Crystal record: CdHg5SSe5 (P3m1)

This crystal was modelled from CdZn5SSe5 (P3m1; itself made from ZnSe by substitution) by replacing Zn by Hg.

How was it computed?
GPAW relaxed the cell in PBEsol, with GPAW's PBE PAW data sets, plane waves to 550 eV, Gaussian smearing of 0.02 eV. A copy was also relaxed with the machine-learned potential PET-MAD-S 1.6.

Computing times, on virtual CPUs of a shared Intel Xeon server
Method | k-points | One run
PBEsol (GPAW) | 7×7×1 | 3.1 min on 2 CPUs
r2SCAN (VASP) | 7×7×1 | not given
HSE06 (VASP) | 4×4×1 | not given
CAM-B3LYP (VASP) | 4×4×1 | not given
PET-MAD-S 1.6 | n/a | under 1 s on 1 CPU
One run is the wall time to compute the 12-atom cell from scratch, at fixed geometry with those k-points, plus any analysis of its bands, orbitals and charges, which differs between methods. Semilocal runs correct the energies, forces and stresses of HSE06 (VASP) and CAM-B3LYP (VASP) for a coarse k-mesh, and a single run's time leaves them out.

The formation energy's elemental references include the S8 molecule.

Where are the atoms?
{"space_group": "P3m1 (No. 156)", "abc_angstrom": [4.308, 4.308, 21.138], "angles": [90, 90, 120], "sites": [["S", "1a", 0, 0, 0.795], ["Hg", "1a", 0, 0, 0.9955], ["Hg", "1b", 0.3333, 0.6667, 0.1649], ["Hg", "1a", 0, 0, 0.3345], ["Hg", "1b", 0.3333, 0.6667, 0.5039], ["Hg", "1a", 0, 0, 0.6738], ["Se", "1a", 0, 0, 0.1216], ["Se", "1b", 0.3333, 0.6667, 0.291], ["Se", "1a", 0, 0, 0.4605], ["Se", "1b", 0.3333, 0.6667, 0.6299], ["Se", "1b", 0.3333, 0.6667, 0.9524], ["Cd", "1b", 0.3333, 0.6667, 0.8271]]}

What is known of its stability?
At 0 K, PBEsol finds no imaginary vibration at the zone centre.

What does the calculation predict?
Formation energy (eV/atom): PBEsol gives −0.285, PET-MAD-S 1.6 gives −0.342
Volume per atom (Å³): PBEsol gives 28.32, PET-MAD-S 1.6 gives 29.03
Bulk modulus (GPa): PBEsol gives 52, PET-MAD-S 1.6 gives 48
Shear modulus (GPa): PBEsol gives 14, PET-MAD-S 1.6 gives 15

It has no band gap in PBEsol. CAM-B3LYP typically makes a semiconductor's gap 2.5 eV too wide. The hybrid CAM-B3LYP in the program VASP disagrees on the band gap, giving 2.42 eV. SOGGA11 in the program VASP disagrees on the volume per atom, giving 31.81 Å³.